Computed properties of NbV3O8 (C222)

This crystal was derived from NbO2 (I41/amd) by replacing 75% of the Nb by V in an ordered pattern.

LDA: plane-wave DFT (VASP), gave the structure
SevenNet-l3i5: machine-learned potential, relaxed for itself

Computing times, on virtual CPUs of a shared server
Method | k-points | One run
LDA (VASP) | 6×6×5 | 4.4 min on 2 CPUs
SevenNet-l3i5 | n/a | under 1 s on 1 CPU
One run is the wall time to compute the 12-atom cell from scratch, at fixed geometry with those k-points, plus any analysis of its bands, orbitals and charges, which differs between methods.

A machine-learned potential finds that this structure, once disturbed, distorts and gains at least 17 meV per atom. The density of states is a broadened average over interpolated bands, and can be 20% or more from the value at the Fermi level itself. LDA often misses the gap of magnetic compounds like this one. The spins were started parallel, and another order may lie lower.

The crystal is orthorhombic (C222). Its primitive cell in extended XYZ format, in Å:
12
Lattice="-1.8814 -1.8814 -4.6495 1.8814 1.8814 -4.6495 3.7637 -3.7637 0" pbc="T T T"
O 3.732 -1.875 -5.033
O 0.032 -1.889 -5.033
O 0 0 -1.992
O 1.882 -1.882 -6.59
O 1.875 -3.732 -4.266
O 1.889 -0.032 -4.266
O 1.882 -1.882 -2.709
O 0 0 -7.307
Nb 0 0 0
V 1.882 -1.882 -4.649
V 1.85 -3.731 -2.325
V 1.914 -0.033 -2.325

Property | Method and value
Formation energy (eV/atom) | LDA gives −2.774
Spin moment per atom (μB) | LDA gives 0.32
Volume per atom (Å³) | LDA gives 10.97, SevenNet-l3i5 gives 12.20
Density of states within 0.4 eV of E_F (states/eV per atom) | LDA gives 0.63

It has no band gap in LDA, and the states at the Fermi level are mainly V d.

At 0 K, SevenNet-l3i5 finds it unstable, with imaginary vibration at the zone centre (down to 371i cm⁻¹).